Relaxed structures: CuAgP2N4

In CuAgP2N4, every P atom was replaced by As or Sb. Each began in the structure of CuAgP2N4, and the atoms and the lattice relaxed within its symmetry.

CuAgP2N4 (I-4), relaxed in r2SCAN (VASP):
{"group": "I-4", "cell": {"a": 4.68, "c": 7.546}, "sites": [["Ag", "2d", 0, 0.5, 0.75], ["Cu", "2a", 0, 0, 0], ["N", "8g", 0.1404, 0.7426, 0.3801], ["P", "2b", 0, 0, 0.5], ["P", "2c", 0, 0.5, 0.25]]}

CuAgP2N4 (I-4), relaxed in PBEsol (VASP):
{"group": "I-4", "cell": {"a": 4.624, "c": 7.645}, "sites": [["Ag", "2d", 0, 0.5, 0.75], ["Cu", "2a", 0, 0, 0], ["N", "8g", 0.1489, 0.7415, 0.3806], ["P", "2b", 0, 0, 0.5], ["P", "2c", 0, 0.5, 0.25]]}

CuAgP2N4 (I-4), relaxed in SOGGA (VASP):
{"group": "I-4", "cell": {"a": 4.609, "c": 7.635}, "sites": [["Ag", "2d", 0, 0.5, 0.75], ["Cu", "2a", 0, 0, 0], ["N", "8g", 0.1503, 0.7412, 0.3808], ["P", "2b", 0, 0, 0.5], ["P", "2c", 0, 0.5, 0.25]]}

CuAgAs2N4 (I-4), relaxed in PBEsol (VASP):
{"group": "I-4", "cell": {"a": 4.773, "c": 8.381}, "sites": [["Ag", "2d", 0, 0.5, 0.75], ["As", "2b", 0, 0, 0.5], ["As", "2c", 0, 0.5, 0.25], ["Cu", "2a", 0, 0, 0], ["N", "8g", 0.1907, 0.7347, 0.3837]]}

CuAgAs2N4 (I-4), relaxed in SOGGA (VASP):
{"group": "I-4", "cell": {"a": 4.757, "c": 8.353}, "sites": [["Ag", "2d", 0, 0.5, 0.75], ["As", "2b", 0, 0, 0.5], ["As", "2c", 0, 0.5, 0.25], ["Cu", "2a", 0, 0, 0], ["N", "8g", 0.1913, 0.7345, 0.3838]]}

CuAgSb2N4 (I-4), relaxed in PBEsol (VASP):
{"group": "I-4", "cell": {"a": 4.896, "c": 9.442}, "sites": [["Ag", "2d", 0, 0.5, 0.75], ["Cu", "2a", 0, 0, 0], ["N", "8g", 0.2279, 0.7284, 0.3857], ["Sb", "2b", 0, 0, 0.5], ["Sb", "2c", 0, 0.5, 0.25]]}

CuAgSb2N4 (I-4), relaxed in SOGGA (VASP):
{"group": "I-4", "cell": {"a": 4.877, "c": 9.417}, "sites": [["Ag", "2d", 0, 0.5, 0.75], ["Cu", "2a", 0, 0, 0], ["N", "8g", 0.2283, 0.2713, 0.1143], ["Sb", "2b", 0, 0, 0.5], ["Sb", "2c", 0, 0.5, 0.25]]}

CuAgAs2N4 (I-4), held on the lattice of CuAgP2N4, relaxed in r2SCAN (VASP):
{"group": "I-4", "cell": {"a": 4.68, "c": 7.545}, "sites": [["Ag", "2d", 0, 0.5, 0.75], ["As", "2b", 0, 0, 0.5], ["As", "2c", 0, 0.5, 0.25], ["Cu", "2a", 0, 0, 0], ["N", "8g", 0.1895, 0.7333, 0.386]]}

CuAgAs2N4 (I-4), held on the lattice of CuAgP2N4, relaxed in PBEsol (VASP):
{"group": "I-4", "cell": {"a": 4.624, "c": 7.645}, "sites": [["Ag", "2d", 0, 0.5, 0.75], ["As", "2b", 0, 0, 0.5], ["As", "2c", 0, 0.5, 0.25], ["Cu", "2a", 0, 0, 0], ["N", "8g", 0.1969, 0.7326, 0.3859]]}

CuAgAs2N4 (I-4), held on the lattice of CuAgP2N4, relaxed in SOGGA (VASP):
{"group": "I-4", "cell": {"a": 4.609, "c": 7.635}, "sites": [["Ag", "2d", 0, 0.5, 0.75], ["As", "2b", 0, 0, 0.5], ["As", "2c", 0, 0.5, 0.25], ["Cu", "2a", 0, 0, 0], ["N", "8g", 0.1978, 0.7324, 0.386]]}
